Relaxed structures: Sb4SSeTe4

Sheets with different numbers of (100) layers were taken from layered Sb4SSeTe4, stacked as in the bulk. Indices refer to the conventional cell of the ordered crystal (C2/m). On the hexagonal axes of the simpler crystal in which S and Se aren't told apart, (100) is of the type {0001}. Each sheet stands free in vacuum, and its atoms and in-plane lattice relaxed.

A sheet of Sb4SSeTe4 (C2/m), 1 layer, relaxed in PBE+D3(BJ) (VASP):
10
Lattice="4.142 0 0 0 7.1784 0 0 0 20.0019" pbc="T T F"
Te 0 2.403 6.474
Te 2.071 5.969 6.561
Sb 2.071 1.226 8.249
Sb 0 4.745 8.311
Se 0 0 10.001
S 2.071 3.589 10.001
Sb 0 2.433 11.691
Sb 2.071 5.953 11.753
Te 2.071 1.21 13.441
Te 0 4.775 13.528

A sheet of Sb4SSeTe4 (C2/m), 2 layers, relaxed in PBE+D3(BJ) (VASP):
20
Lattice="4.1517 0 0 0 7.1904 0 0 0 29.7136" pbc="T T F"
Te 0 2.409 6.455
Te 2.076 5.979 6.542
Sb 2.076 1.231 8.224
Sb 0 4.756 8.287
Se 0 0.005 9.969
S 2.076 3.595 9.97
Sb 0 2.439 11.658
Sb 2.076 5.964 11.706
Te 2.076 1.209 13.41
Te 0 4.793 13.488
Te 2.076 3.6 16.226
Te 0 7.183 16.304
Sb 0 2.429 18.008
Sb 2.076 5.954 18.055
Se 2.076 1.197 19.744
S 0 4.798 19.744
Sb 2.076 3.637 21.427
Sb 0 7.161 21.49
Te 0 2.414 23.172
Te 2.076 5.983 23.259
